Relaxed structures: BiSb3Se3Te3

In BiSb3Se3Te3, every Bi atom was replaced by Sc or Ga. Each began in the structure of BiSb3Se3Te3, and the atoms and the lattice relaxed within its symmetry.

BiSb3Se3Te3 (R3m), relaxed in PBE+D3(BJ) (VASP):
{"group": "R3m", "cell": {"a": 4.174, "c": 58.161}, "sites": [["Bi", "3a", 0, 0, 0.1955], ["Sb", "3a", 0, 0, 0.3048], ["Sb", "3a", 0, 0, 0.6992], ["Sb", "3a", 0, 0, 0.7989], ["Se", "3a", 0, 0, 0.0016], ["Se", "3a", 0, 0, 0.1066], ["Se", "3a", 0, 0, 0.496], ["Te", "3a", 0, 0, 0.3959], ["Te", "3a", 0, 0, 0.6078], ["Te", "3a", 0, 0, 0.8938]]}

ScSb3Se3Te3 (R3m), relaxed in PBE+D3(BJ) (VASP):
{"group": "R3m", "cell": {"a": 4.087, "c": 58.174}, "sites": [["Sb", "3a", 0, 0, 0.3028], ["Sb", "3a", 0, 0, 0.6987], ["Sb", "3a", 0, 0, 0.801], ["Sc", "3a", 0, 0, 0.1949], ["Se", "3a", 0, 0, 0.0014], ["Se", "3a", 0, 0, 0.1086], ["Se", "3a", 0, 0, 0.5014], ["Te", "3a", 0, 0, 0.3964], ["Te", "3a", 0, 0, 0.6057], ["Te", "3a", 0, 0, 0.8891]]}
